Y2TiPd6 (P6/mmm)

This crystal was derived from Y2ZrCu6 (P6/mmm) by replacing Zr by Ti, then replacing Cu by Pd.

The geometry is from PBEsol (our DFT code, 420 eV cutoff) under symmetry constraints. Single-point runs followed with the hybrid HSE06 (our DFT code). Values from the machine-learned potential MACE-MPA-0 follow a separate relaxation.

Computing times, on virtual CPUs of a shared AMD EPYC server
Method | k-points | One run
PBEsol (our DFT code) | 5×5×10 | 68 s on 1 CPU
r2SCAN (GPAW) | 5×5×10 | not given
mBEEF (VASP) | 5×5×10 | not given
HSE06 (our DFT code) | 5×5×10 | 2.5 min on 12 CPUs
HISS (our DFT code) | 5×5×10 | 1.9 min on 12 CPUs
MACE-MPA-0 | n/a | under 1 s on 1 CPU
PBEsol+DMFT (w2dynamics) | 12×6×6 | not given
One run is the wall time to compute the 9-atom cell from scratch, at fixed geometry with those k-points, plus any analysis of its bands, orbitals and charges, which differs between methods. DMFT's k-points and times are for primitive cells, which can have fewer atoms, and one run covers its bands and all the iterations of its loop.

A machine-learned potential finds that this structure, once disturbed, distorts and gains at least 174 meV per atom. HSE06 tends to make a metal's bands too wide and its moments too large, so a GGA is often nearer to measurement. The density of states is a broadened average over interpolated bands, and can be 20% or more from the value at the Fermi level itself. Bulk Y2TiPd6 was computed with parallel spins. At its relaxed geometry under PBEsol, one antiparallel start ends within 15 meV per magnetic atom, so the true order is left open.

Property | PBEsol | HSE06 | MACE-MPA-0
Formation energy (eV/atom) | −0.491 | n/a | −0.530
Spin moment per atom (μB) | 0.09 | 0.14 | n/a
Volume per atom (Å³) | 17.56 | n/a | 18.31
Density of states at E_F (states/eV per atom) | 0.84 | 0.48 | n/a

It has no band gap in PBEsol, and the states at the Fermi level are mainly Ti d and Pd d. It has none in HSE06 or HISS either. With 6×6×13 k-points in place of 5×5×10, PBEsol converged to another spin state. Dynamical mean-field theory (PBEsol+DMFT in w2dynamics; U = 5.1 eV and J = 0.7 eV on Pd d; U = 3.7 eV and J = 0.57 eV on Ti d) describes the paramagnet at 600 K. Such results depend on U and J. The paramagnet is a Fermi liquid. It has a mass enhancement of 1.2 and no large unscreened d moment.

At 0 K, PBEsol finds it unstable, with imaginary vibration at the zone centre (down to 71i cm⁻¹).

The crystal is hexagonal (P6/mmm). Its primitive cell in extended XYZ format, in Å:
9
Lattice="7.8057 0 0 -3.9028 6.7599 0 0 0 2.9952" pbc="T T T"
Pd 2.561 0 1.498
Pd 5.245 0 1.498
Pd 1.28 2.218 1.498
Pd 2.623 4.542 1.498
Pd -1.28 2.218 1.498
Pd -2.623 4.542 1.498
Y 0 4.507 0
Y 3.903 2.253 0
Ti 0 0 0